Crystal record: NbV5Ni2 (P-4m2)

NbV5Ni2 was built from V3Ni (Pm-3n) by replacing 16.7% of the V by Nb in an ordered pattern.

Method
Structure relaxed by r2SCAN in our DFT code. Relaxed separately: the hybrid HSE06 (our DFT code), the machine-learned potential SevenNet-0 and SOGGA (VASP).

Computing times, on virtual CPUs of a shared AMD EPYC server
Method | k-points | One run
r2SCAN (our DFT code) | 8×8×8 | 1.7 min on 1 CPU
SOGGA (VASP) | 8×8×8 | not given
HSE06 (our DFT code) | 7×7×7 | 2 min on 6 CPUs
SevenNet-0 | n/a | under 1 s on 1 CPU
One run is the wall time to compute the 8-atom cell from scratch, at fixed geometry with those k-points, plus any analysis of its bands, orbitals and charges, which differs between methods.

The properties listed below are for a state with no moment on Ni. HSE06 tends to make a metal's bands too wide and its moments too large, so a GGA is often nearer to measurement. SOGGA is a GGA for solids, which keeps the gradient expansion to second order. The density of states is a broadened average over interpolated bands, and can be 20% or more from the value at the Fermi level itself.

Structure
Tetragonal, P-4m2 (No. 115), with a = 4.704 Å, c = 4.743 Å
Nb 1a (0, 0, 0)
V 1d (0, 0, 1/2), 4k (1/2, 0.253, 0.256)
Ni 2g (0, 1/2, 0.256)

Stability
At 0 K, PBEsol in our DFT code finds no imaginary vibration at the zone centre. Its r2SCAN energy of mixing from V3Ni and Nb3Ni in the Pm-3n structure is +34 meV/atom.

Properties
Property | r2SCAN | HSE06 | SevenNet-0 | SOGGA
Formation energy (eV/atom) | −0.118 | −0.082 | −0.127 | −0.122
Volume per atom (Å³) | 13.12 | 12.94 | 13.52 | 12.82
Bulk modulus (GPa) | 208 | n/a | 177 | n/a
Density of states within 0.4 eV of E_F (states/eV per atom) | 1.25 | 0.81 | n/a | 1.30
Shear modulus (GPa) | 97 | n/a | 50 | n/a
Debye temperature from elasticity (K) | 511 | n/a | 372 | n/a

It has no band gap in r2SCAN, and the states at the Fermi level are mainly V d. It has none in HSE06 either.